Crystal record: TiTa4VC4 (C2/m)

The starting structure is that of Ta2VC2 (R-3m), with half of the V replaced by Ti in one ordered arrangement.

We optimised the atoms and lattice with plane-wave PBEsol in GPAW, keeping the symmetry. For comparison we relaxed it with the machine-learned potential PET-OMAD-S.

Computing times, on virtual CPUs of a shared server
Method | k-points | One run
PBEsol (GPAW) | 9×6×9 | 3.9 min on 8 CPUs
LAK (VASP) | 9×6×9 | not given
PET-OMAD-S | n/a | under 1 s on 1 CPU
One run is the wall time to compute the 10-atom cell from scratch, at fixed geometry with those k-points, plus any analysis of its bands, orbitals and charges, which differs between methods.

The density of states is a broadened average over interpolated bands, and can be 20% or more from the value at the Fermi level itself. The formation energy's elemental references include diamond-cubic C.

{"space_group": "C2/m (No. 12)", "abc_angstrom": [14.604, 3.086, 5.345], "angles": [90, 97.01, 90], "sites": [["C", "4i", 0.5837, 0, 0.1921], ["C", "4i", 0.0848, 0, 0.6973], ["Ti", "2d", 0, 0.5, 0.5], ["V", "2a", 0, 0, 0], ["Ta", "4i", 0.3336, 0, 0.11], ["Ta", "4i", 0.1653, 0, 0.388]]}

Method | Formation energy (eV/atom) | Bulk modulus (GPa) | Density of states within 0.4 eV of E_F (states/eV per atom)
PBEsol | −0.692 | n/a | 0.29
PET-OMAD-S | −0.702 | 236 | n/a

At 0 K, PET-OMAD-S finds no imaginary vibration in a supercell of 80 atoms.